Relaxed structures: Ge2Sb2Te5

In Ge2Sb2Te5, every Sb atom was replaced by Sc, V, Ga or Y. Each began in the structure of Ge2Sb2Te5, and the atoms and the lattice relaxed within its symmetry.

Ge2Y2Te5 (P-3m1), held on the lattice of Ge2Sb2Te5, relaxed in rev-vdW-DF2 (VASP):
{"group": "P-3m1", "cell": {"a": 4.275, "c": 17.13}, "sites": [["Ge", "2d", "1/3", "2/3", 0.0974], ["Te", "1a", 0, 0, 0], ["Te", "2d", "1/3", "2/3", 0.4105], ["Te", "2d", "1/3", "2/3", 0.8022], ["Y", "2c", 0, 0, 0.3155]]}
